Computed properties of CdZn3SeTeS2 (Amm2)

CdZn3SeTeS2 was modelled from CdHg3SeTe3 (Amm2; itself made from HgTe by substitution) by replacing Hg by Zn, then replacing 66.7% of the Te by S in an ordered pattern.

Method
The geometry is from HSE06 (our DFT code, 420 eV cutoff) under symmetry constraints. Single-point runs followed with G0W0@r2SCAN (VASP). Values from r2SCAN (our DFT code) follow a separate relaxation.

Computing times, on virtual CPUs of a shared AMD EPYC server
Method | k-points | One run
HSE06 (our DFT code) | 6×4×4 | 2 min on 2 CPUs
r2SCAN (our DFT code) | 6×4×4 | 68 s on 1 CPU
G0W0@r2SCAN (VASP) | 4×2×2 | not given
evGW0@PBEsol (VASP) | 3×2×2 | not given
One run is the wall time to compute the 8-atom cell from scratch, at fixed geometry with those k-points, plus any analysis of its bands, orbitals and charges, which differs between methods.

The G0W0@r2SCAN gap is rough, as its basis and k-mesh aren't fully converged. Spin-orbit coupling is left out of the properties listed below, though the crystal holds Te. The formation energy's elemental references include the S8 molecule.

Structure
data_CdZn3SeTeS2
_symmetry_space_group_name_H-M 'Amm2'
_symmetry_Int_Tables_number 38
_cell_length_a 4.079
_cell_length_b 8.214
_cell_length_c 11.574
_cell_angle_alpha 90
_cell_angle_beta 90
_cell_angle_gamma 90
loop_
_atom_site_label
_atom_site_fract_x
_atom_site_fract_y
_atom_site_fract_z
Se1 0 0 0.1357
Cd1 0.5 0 0.9928
S1 0.5 0.2391 0.37
Te1 0 0 0.6265
Zn1 0 0.2405 0.2604
Zn2 0.5 0 0.4843

Stability
At 0 K, HSE06 finds no imaginary vibration at the zone centre. Its HSE06 energy of mixing from CdZn3SeTe3 and CdZn3SeS3 in the Amm2 structure is +8 meV/atom.

Properties
Property | HSE06 | G0W0@r2SCAN | r2SCAN
Band gap (eV) | 1.71 | 1.91 | 1.26
Formation energy (eV/atom) | −0.789 | n/a | −0.785
Volume per atom (Å³) | 24.24 | n/a | 23.89
Harmonic-mean electron mass (m_e) | n/a | n/a | 0.149

In HSE06 the gap is direct. The self-consistent evGW0@PBEsol in the program VASP gives a band gap of 1.75 eV. PBEsol in our DFT code disagrees on the band gap, giving 0.74 eV.